Relaxed structures: GeO2

Films of GeO2 with (0001) faces were cut to different thicknesses. Each has the bulk's composition, and bare surfaces. The in-plane lattice was held at the bulk's, and all atoms relaxed.

The (0001) surface of GeO2 (P3221), 5.7 Å film, relaxed in PBE (CP2K):
9
Lattice="5.0551 0 0 -2.5276 4.3779 0 0 0 17.7779" pbc="T T F"
O 1.811 0.426 6.315
Ge 1.125 1.565 7.277
O -0.6 1.819 7.504
O 1.911 2.796 8.357
Ge -1.457 2.524 8.889
O -0.849 4.12 9.421
O 3.78 1.43 10.274
Ge 0.609 4.186 10.501
O 1.253 3.023 11.462

The (0001) surface of GeO2 (P3221), 9.5 Å film, relaxed in PBEsol (GPAW):
15
Lattice="4.9804 0 0 -2.4902 4.3132 0 0 0 21.5889" pbc="T T F"
O -0.781 3.137 7.116
O 4.492 0.551 7.744
Ge 1.24 0.324 7.898
O 1.991 1.891 8.023
Ge 3.731 1.986 8.496
O -0.946 3.738 9.514
O 3.672 1.333 10.218
Ge 2.695 0 10.794
O 1.182 2.98 11.371
O 1.544 0.575 12.075
Ge 1.241 2.327 13.093
O -0.499 2.422 13.566
Ge -1.25 3.989 13.691
O 2.002 3.762 13.845
O 1.709 1.176 14.473
